Relaxed structures: PdPtS2

The outermost plane of S on both faces of a (100) film of PdPtS2 was replaced by O, Se or Te. The film has 12 atoms in its cell. They relaxed, at the in-plane lattice that an earlier step gave it.

A (100) film of PdPtS2, about 9 Å thick ({101} on the underlying tetragonal axes), relaxed in PBE (VASP):
12
Lattice="7.0817 0 0 0 3.5357 0 0 0 20.6693" pbc="T T F"
S 4.939 0 6.595
Pd 7.063 0 7.368
Pt 3.651 1.768 7.387
S 2.272 0 8.036
S 6.638 0 9.601
Pt 1.74 0 10.335
Pd 5.281 1.768 10.335
S 3.923 0 11.068
S 1.207 0 12.633
Pd 3.498 0 13.301
Pt 6.91 1.768 13.282
S 5.623 0 14.074

A (100) film of PdPtS2, about 9 Å thick ({101} on the underlying tetragonal axes), with O for the outermost S, relaxed in PBE (VASP):
12
Lattice="7.0817 0 0 0 3.5357 0 0 0 20.5017" pbc="T T F"
O 4.87 0 7.028
Pd 6.866 0 7.37
Pt 3.661 1.768 7.498
S 2.229 0 7.904
S 6.645 0 9.581
Pt 1.74 0 10.251
Pd 5.281 1.768 10.251
S 3.916 0 10.921
S 1.25 0 12.598
Pt 6.9 1.768 13.004
Pd 3.695 0 13.132
O 5.691 0 13.473

A (100) film of PdPtS2, about 9 Å thick ({101} on the underlying tetragonal axes), with Se for the outermost S, relaxed in PBE (VASP):
12
Lattice="7.0817 0 0 0 3.5357 0 0 0 20.5017" pbc="T T F"
Se 4.946 0 6.257
Pd 0.047 0 7.25
Pt 3.579 1.768 7.212
S 2.286 0 7.972
S 6.633 0 9.482
Pt 1.74 0 10.251
Pd 5.281 1.768 10.251
S 3.928 0 11.02
S 1.194 0 12.53
Pd 3.432 0 13.252
Pt 6.983 1.768 13.29
Se 5.615 0 14.244

A (100) film of PdPtS2, about 9 Å thick ({101} on the underlying tetragonal axes), with Te for the outermost S, relaxed in PBE (VASP):
12
Lattice="7.0817 0 0 0 3.5357 0 0 0 20.5017" pbc="T T F"
Te 4.944 0 5.91
Pt 3.467 1.768 7.082
Pd 0.1 0 7.181
S 2.278 0 7.992
S 6.624 0 9.436
Pt 1.74 0 10.251
Pd 5.281 1.768 10.251
S 3.937 0 11.066
S 1.201 0 12.51
Pd 3.379 0 13.321
Pt 0.012 1.768 13.42
Te 5.617 0 14.592
